CaPbSn2Se6 (P4/mmm)

CaPbSn2Se6 was built from BaPbSn2O6 (P4/mmm; itself made from BaTiO3 by substitution) by replacing O by Se, then replacing Ba by Ca.

Method
VASP relaxed the cell in PBEsol, with PBE PAW potentials (Ca_sv, Se, Sn_d, Pb_d), a 450 eV cutoff, Gaussian smearing of 0.1 eV. A copy was also relaxed with the machine-learned potential PET-OMat-S.

Computing times, on virtual CPUs of a shared server
Method | k-points | One run
PBEsol (VASP) | 7×7×3 | 3.8 min on 1 CPU
LAK (VASP) | 7×7×3 | 6.2 min on 2 CPUs
PET-OMat-S | n/a | under 1 s on 1 CPU
One run is the wall time to compute the 10-atom cell from scratch, at fixed geometry with those k-points, plus any analysis of its bands, orbitals and charges, which differs between methods.

A machine-learned potential finds that this structure, once disturbed, distorts and gains at least 310 meV per atom. The density of states is a broadened average over interpolated bands, and can be 20% or more from the value at the Fermi level itself. The k-mesh alone can make changes of about 3% in the density of states, so its trend here is hardly resolved.

Structure
The crystal is tetragonal (P4/mmm). Its primitive cell in fractional coordinates:
a, b, c = 5.166, 5.166, 10.644 Å; α, β, γ = 90°, 90°, 90°
Se 0 0 0
Se 0.5 0 0.7008
Se 0 0.5 0.7008
Se 0 0 0.5
Se 0.5 0 0.2992
Se 0 0.5 0.2992
Sn 0 0 0.7528
Sn 0 0 0.2472
Ca 0.5 0.5 0
Pb 0.5 0.5 0.5

Properties
Property | PBEsol | PET-OMat-S
Formation energy (eV/atom) | −0.281 | −0.284
Volume per atom (Å³) | 28.41 | 29.73
Density of states at E_F (states/eV per atom) | 0.43 | n/a

It has no band gap in PBEsol, and the states at the Fermi level are mainly Se p.

Stability
At 0 K, PET-OMat-S finds it unstable, with imaginary vibration at the zone centre (down to 116i cm⁻¹).